Relaxed structures: In3As2Sb

In In3As2Sb, every As atom was replaced by N or P. Each began in the structure of In3As2Sb, and the atoms and the lattice relaxed within its symmetry.

In3N2Sb (P3m1), unstable to distortion according to a learned potential, relaxed in PBEsol (VASP):
{"group": "P3m1", "cell": {"a": 3.502, "c": 22.531}, "sites": [["In", "1a", 0, 0, 0.1204], ["In", "1a", 0, 0, 0.4881], ["In", "1a", 0, 0, 0.8644], ["In", "1b", "1/3", "2/3", 0.2493], ["In", "1b", "1/3", "2/3", 0.7351], ["In", "1b", "1/3", "2/3", 0.9924], ["N", "1a", 0, 0, 0.025], ["N", "1a", 0, 0, 0.7684], ["N", "1b", "1/3", "2/3", 0.1536], ["N", "1b", "1/3", "2/3", 0.8967], ["Sb", "1a", 0, 0, 0.3487], ["Sb", "1b", "1/3", "2/3", 0.6069]]}

In3P2Sb (P3m1), relaxed in PBEsol (VASP):
{"group": "P3m1", "cell": {"a": 4.292, "c": 21.26}, "sites": [["In", "1a", 0, 0, 0.1565], ["In", "1a", 0, 0, 0.4988], ["In", "1a", 0, 0, 0.8432], ["In", "1b", "1/3", "2/3", 0.3127], ["In", "1b", "1/3", "2/3", 0.6864], ["In", "1b", "1/3", "2/3", 0.9998], ["P", "1a", 0, 0, 0.0362], ["P", "1a", 0, 0, 0.7222], ["P", "1b", "1/3", "2/3", 0.1933], ["P", "1b", "1/3", "2/3", 0.8793], ["Sb", "1a", 0, 0, 0.3676], ["Sb", "1b", "1/3", "2/3", 0.5532]]}

In3P2Sb (P3m1), held on the lattice of In3As2Sb, relaxed in PBEsol (VASP):
{"group": "P3m1", "cell": {"a": 4.398, "c": 21.71}, "sites": [["In", "1a", 0, 0, 0.1566], ["In", "1a", 0, 0, 0.499], ["In", "1a", 0, 0, 0.8432], ["In", "1b", "1/3", "2/3", 0.3132], ["In", "1b", "1/3", "2/3", 0.6861], ["In", "1b", "1/3", "2/3", 0.9998], ["P", "1a", 0, 0, 0.0365], ["P", "1a", 0, 0, 0.7223], ["P", "1b", "1/3", "2/3", 0.1939], ["P", "1b", "1/3", "2/3", 0.8795], ["Sb", "1a", 0, 0, 0.3669], ["Sb", "1b", "1/3", "2/3", 0.5521]]}
